ZrTa (P-3m1)

ZrTa was modelled from Zr (P63/mmc) by making a 2 + 2 superlattice of Zr and Ti (0001) planes, then replacing Ti by Ta.

How was it computed?
GPAW relaxed the cell in PBEsol, with GPAW's PBE PAW data sets, plane waves to 550 eV, Gaussian smearing of 0.1 eV. A copy was also relaxed with the machine-learned potential PET-OMAD-S.

Computing times, on virtual CPUs of a shared server
Method | k-points | One run
PBEsol (GPAW) | 14×14×4 | 2.3 min on 2 CPUs
r2SCAN (VASP) | 14×14×4 | not given
PET-OMAD-S | n/a | under 1 s on 1 CPU
One run is the wall time to compute the 4-atom cell from scratch, at fixed geometry with those k-points, plus any analysis of its bands, orbitals and charges, which differs between methods.

A machine-learned potential finds that this structure, once disturbed, distorts and gains at least 141 meV per atom. The density of states is a broadened average over interpolated bands, and can be 20% or more from the value at the Fermi level itself. The Fermi velocity is from interpolated bands, which at times puts it 10 to 20% too low.

Where are the atoms?
The crystal is trigonal, P-3m1 (No. 164), with a = 2.949 Å, c = 10.539 Å. Its sites are Ta 2d (2/3, 1/3, 0.1185); Zr 2d (1/3, 2/3, 0.3668).

What does the calculation predict?
Formation energy (eV/atom): PBEsol gives 0.245, PET-OMAD-S gives 0.197
Volume per atom (Å³): PBEsol gives 19.84, PET-OMAD-S gives 19.89
Density of states at E_F (states/eV per atom): PBEsol gives 1.51
Highest phonon at Γ (cm⁻¹): PBEsol gives 190, PET-OMAD-S gives 174
Mean Fermi velocity (10⁵ m/s): PBEsol gives 2.9

It has no band gap in PBEsol, and the states at the Fermi level are mainly Ta d and Zr d.

What is known of its stability?
At 0 K, PBEsol finds it unstable, with imaginary vibration at the zone centre (down to 98i cm⁻¹). In PBEsol it is unstable against its elements.